Relaxed structures: Cu2CdGeSe3Te

In Cu2CdGeSe3Te, every Cd atom was replaced by Mn or Zn. Each began in the structure of Cu2CdGeSe3Te, and the atoms and the lattice relaxed within its symmetry.

Cu2CdGeSe3Te (Cm), relaxed in HSEsol:
{"group": "Cm", "cell": {"a": 8.262, "b": 8.208, "c": 6.918, "beta": 125.86}, "sites": [["Cd", "2a", 0.0055, 0.5, 0.522], ["Cu", "4b", 0.4976, 0.2641, 0.9983], ["Ge", "2a", 0.0192, 0, 0.5164], ["Se", "2a", 0.1126, 0, 0.2504], ["Se", "4b", 0.1414, 0.2288, 0.7793], ["Te", "2a", 0.1371, 0.5, 0.2334]]}

Cu2MnGeSe3Te (Cm), spin-polarized, relaxed in PBEsol:
{"group": "Cm", "cell": {"a": 8.088, "b": 8.058, "c": 6.871, "beta": 125.5}, "sites": [["Cu", "4b", 0.4997, 0.2638, 0.9969], ["Ge", "2a", 0.0179, 0, 0.5122], ["Mn", "2a", 0.0047, 0.5, 0.5311], ["Se", "2a", 0.1303, 0, 0.251], ["Se", "4b", 0.1396, 0.244, 0.774], ["Te", "2a", 0.1208, 0.5, 0.2414]]}

Cu2MnGeSe3Te (Cm), spin-polarized, relaxed in HSE06:
{"group": "Cm", "cell": {"a": 8.265, "b": 8.222, "c": 6.97, "beta": 125.61}, "sites": [["Cu", "4b", 0.4996, 0.2635, 0.9976], ["Ge", "2a", 0.0172, 0, 0.5134], ["Mn", "2a", 0.0043, 0.5, 0.5293], ["Se", "2a", 0.1212, 0, 0.257], ["Se", "4b", 0.1383, 0.2329, 0.7702], ["Te", "2a", 0.1339, 0.5, 0.2423]]}

Cu2MnGeSe3Te (Cm), spin-polarized, relaxed in HSEsol:
{"group": "Cm", "cell": {"a": 8.166, "b": 8.133, "c": 6.873, "beta": 125.66}, "sites": [["Cu", "4b", 0.4992, 0.2638, 0.9972], ["Ge", "2a", 0.0172, 0, 0.5129], ["Mn", "2a", 0.0048, 0.5, 0.5308], ["Se", "2a", 0.1213, 0, 0.2546], ["Se", "4b", 0.1393, 0.2335, 0.772], ["Te", "2a", 0.132, 0.5, 0.2408]]}

Cu2ZnGeSe3Te (Cm), relaxed in HSEsol:
{"group": "Cm", "cell": {"a": 8.027, "b": 7.94, "c": 6.908, "beta": 125.04}, "sites": [["Cu", "4b", 0.4991, 0.2653, 0.9978], ["Ge", "2a", 0.0187, 0, 0.5158], ["Se", "2a", 0.1302, 0, 0.2626], ["Se", "4b", 0.1361, 0.242, 0.7688], ["Te", "2a", 0.1292, 0.5, 0.2449], ["Zn", "2a", 0.0038, 0.5, 0.5212]]}

Cu2ZnGeSe3Te (Cm), held on the lattice of Cu2CdGeSe3Te, relaxed in r2SCAN:
{"group": "Cm", "cell": {"a": 8.329, "b": 8.298, "c": 6.978, "beta": 125.88}, "sites": [["Cu", "4b", 0.4997, 0.2629, 0.9996], ["Ge", "2a", 0.0201, 0, 0.517], ["Se", "2a", 0.1275, 0, 0.2563], ["Se", "4b", 0.1374, 0.2428, 0.7714], ["Te", "2a", 0.1282, 0.5, 0.2424], ["Zn", "2a", 0.0024, 0.5, 0.5198]]}

Cu2ZnGeSe3Te (Cm), held on the lattice of Cu2CdGeSe3Te, relaxed in PBEsol:
{"group": "Cm", "cell": {"a": 8.26, "b": 8.238, "c": 6.929, "beta": 125.85}, "sites": [["Cu", "4b", 0.4995, 0.2633, 0.9994], ["Ge", "2a", 0.0203, 0, 0.5168], ["Se", "2a", 0.1274, 0, 0.2515], ["Se", "4b", 0.1391, 0.245, 0.7752], ["Te", "2a", 0.1249, 0.5, 0.2394], ["Zn", "2a", 0.0027, 0.5, 0.5208]]}

Cu2ZnGeSe3Te (Cm), held on the lattice of Cu2CdGeSe3Te, relaxed in HSE06:
{"group": "Cm", "cell": {"a": 8.37, "b": 8.311, "c": 7.01, "beta": 125.85}, "sites": [["Cu", "4b", 0.4999, 0.2631, 0.9994], ["Ge", "2a", 0.0192, 0, 0.5172], ["Se", "2a", 0.1274, 0, 0.2631], ["Se", "4b", 0.1356, 0.2391, 0.7668], ["Te", "2a", 0.133, 0.5, 0.2462], ["Zn", "2a", 0.0019, 0.5, 0.5187]]}

Cu2ZnGeSe3Te (Cm), held on the lattice of Cu2CdGeSe3Te, relaxed in HSEsol:
{"group": "Cm", "cell": {"a": 8.263, "b": 8.208, "c": 6.918, "beta": 125.86}, "sites": [["Cu", "4b", 0.4995, 0.2635, 0.9991], ["Ge", "2a", 0.0193, 0, 0.5169], ["Se", "2a", 0.1276, 0, 0.2608], ["Se", "4b", 0.1364, 0.2403, 0.7687], ["Te", "2a", 0.1313, 0.5, 0.2446], ["Zn", "2a", 0.0023, 0.5, 0.5196]]}
